Relaxed structures: FeSi

A uniaxial stress strained FeSi along [100]. Positive strain is tensile. The atoms and the rest of the lattice relaxed, so that the only stress is the imposed one.

FeSi (P21/c), spin-polarized, relaxed in r2SCAN (VASP):
{"group": "P2_1/c", "cell": {"a": 4.331, "b": 4.401, "c": 5.15, "beta": 118.18}, "sites": [["Fe", "4e", 0.1862, 0.642, 0.8977], ["Si", "4e", 0.3127, 0.1432, 0.0862]]}

FeSi (P21/c), spin-polarized, relaxed in PBEsol (VASP):
{"group": "P2_1/c", "cell": {"a": 4.339, "b": 4.401, "c": 5.113, "beta": 118.46}, "sites": [["Fe", "4e", 0.1874, 0.6448, 0.8976], ["Si", "4e", 0.3118, 0.147, 0.0848]]}

FeSi (P21/c), -0.8% uniaxial strain along [100], spin-polarized, relaxed in r2SCAN (VASP):
{"group": "P2_1/c", "cell": {"a": 4.297, "b": 4.409, "c": 5.151, "beta": 117.91}, "sites": [["Fe", "4e", 0.186, 0.6416, 0.898], ["Si", "4e", 0.3122, 0.1426, 0.0857]]}

FeSi (P21/c), -0.8% uniaxial strain along [100], spin-polarized, relaxed in PBEsol (VASP):
{"group": "P2_1/c", "cell": {"a": 4.305, "b": 4.41, "c": 5.115, "beta": 118.22}, "sites": [["Fe", "4e", 0.1871, 0.6444, 0.8976], ["Si", "4e", 0.3115, 0.1464, 0.0845]]}

FeSi (P21/c), +0.8% uniaxial strain along [100], spin-polarized, relaxed in r2SCAN (VASP):
{"group": "P2_1/c", "cell": {"a": 4.366, "b": 4.393, "c": 5.15, "beta": 118.46}, "sites": [["Fe", "4e", 0.1862, 0.6423, 0.8973], ["Si", "4e", 0.3134, 0.1438, 0.0867]]}

FeSi (P21/c), +0.8% uniaxial strain along [100], spin-polarized, relaxed in PBEsol (VASP):
{"group": "P2_1/c", "cell": {"a": 4.374, "b": 4.393, "c": 5.113, "beta": 118.72}, "sites": [["Fe", "4e", 0.1877, 0.6452, 0.8975], ["Si", "4e", 0.3122, 0.1476, 0.0852]]}

FeSi (P21/c), +1.6% uniaxial strain along [100], spin-polarized, relaxed in r2SCAN (VASP):
{"group": "P2_1/c", "cell": {"a": 4.401, "b": 4.384, "c": 5.151, "beta": 118.75}, "sites": [["Fe", "4e", 0.1862, 0.6427, 0.8968], ["Si", "4e", 0.3141, 0.1444, 0.0874]]}

FeSi (P21/c), +1.6% uniaxial strain along [100], spin-polarized, relaxed in PBEsol (VASP):
{"group": "P2_1/c", "cell": {"a": 4.409, "b": 4.385, "c": 5.112, "beta": 118.99}, "sites": [["Fe", "4e", 0.1879, 0.6456, 0.8973], ["Si", "4e", 0.3126, 0.1483, 0.0856]]}

FeSi (P21/c), +1.6% uniaxial strain along [100], other dimensions held, spin-polarized, relaxed in r2SCAN (VASP):
{"group": "P2_1/c", "cell": {"a": 4.401, "b": 4.401, "c": 5.169, "beta": 118.57}, "sites": [["Fe", "4e", 0.1867, 0.6424, 0.8969], ["Si", "4e", 0.313, 0.144, 0.0864]]}

FeSi (P21/c), +1.6% uniaxial strain along [100], other dimensions held, spin-polarized, relaxed in PBEsol (VASP):
{"group": "P2_1/c", "cell": {"a": 4.409, "b": 4.401, "c": 5.132, "beta": 118.85}, "sites": [["Fe", "4e", 0.1883, 0.6451, 0.8972], ["Si", "4e", 0.3117, 0.1477, 0.085]]}
